Relaxed structures: Fe3Pt2PdNi6

In Fe3Pt2PdNi6, every Fe atom was replaced by Mn, Co or Ru. Each began in the structure of Fe3Pt2PdNi6, and the atoms and the lattice relaxed within its symmetry.

Ru3Pt2PdNi6 (Pmm2), held on the lattice of Fe3Pt2PdNi6, relaxed in PBEsol:
{"group": "Pmm2", "cell": {"a": 3.613, "b": 3.648, "c": 10.823}, "sites": [["Ni", "1b", 0, 0.5, 0.1701], ["Ni", "1b", 0, 0.5, 0.503], ["Ni", "1b", 0, 0.5, 0.8273], ["Ni", "1c", 0.5, 0, 0.1713], ["Ni", "1c", 0.5, 0, 0.5013], ["Ni", "1d", 0.5, 0.5, 0.6594], ["Pd", "1d", 0.5, 0.5, 0.0057], ["Pt", "1c", 0.5, 0, 0.827], ["Pt", "1d", 0.5, 0.5, 0.3362], ["Ru", "1a", 0, 0, 0.0064], ["Ru", "1a", 0, 0, 0.3355], ["Ru", "1a", 0, 0, 0.6568]]}
